Relaxed structures: CdSnP2

Films of CdSnP2 with (11-20) faces were cut to different thicknesses. Each has the bulk's composition, and bare surfaces. Indices refer to the conventional cell of the ordered crystal (R3m). On the cubic axes of the simpler crystal in which Cd and Sn aren't told apart, (11-20) is of the type {110}. The in-plane lattice was held at the bulk's, and all atoms relaxed.

The (11-20) surface of CdSnP2 (R3m), 4.2 Å film, relaxed in PBE (VASP):
8
Lattice="7.2731 0 0 -2.4576 6.8981 0 0 0 15.1139" pbc="T T F"
P 1.028 4.453 6.087
P 5.878 0.994 6.528
Sn -0.936 3.413 7.116
Cd 1.228 6.66 7.334
Cd 2.457 3.211 7.78
Sn -2.165 6.862 7.998
P 4.649 4.443 8.586
P 2.257 1.004 9.027

The (11-20) surface of CdSnP2 (R3m), 6.3 Å film, relaxed in PBE (VASP):
12
Lattice="7.2731 0 0 -2.4576 6.8981 0 0 0 17.2278" pbc="T T F"
P 1.155 4.291 6.169
P 6.086 0.871 6.4
Sn -0.971 3.334 6.86
Cd 1.272 6.745 6.875
Sn -0.035 0.172 8.614
P 2.322 1.018 8.614
Cd 2.042 3.573 8.614
P 4.638 4.419 8.614
Sn -0.971 3.334 10.368
Cd 1.272 6.745 10.353
P 6.086 0.871 10.828
P 1.155 4.291 11.059

The (11-20) surface of CdSnP2 (R3m), 8.5 Å film, relaxed in PBE (VASP):
16
Lattice="7.2731 0 0 -2.4576 6.8981 0 0 0 19.3417" pbc="T T F"
P 1.149 4.314 6.032
P 6.061 0.873 6.511
Sn -0.885 3.346 6.945
Cd 1.261 6.657 7.019
Cd 2.152 3.498 8.358
Sn 0.042 0.11 8.583
P 4.703 4.37 8.605
P 2.372 0.975 8.756
P 1.143 4.424 10.585
P 5.931 0.92 10.737
Sn -1.187 3.559 10.759
Cd 3.381 0.049 10.984
Cd 2.49 3.208 12.323
Sn -2.114 6.795 12.397
P 4.832 4.322 12.831
P 2.377 0.865 13.31
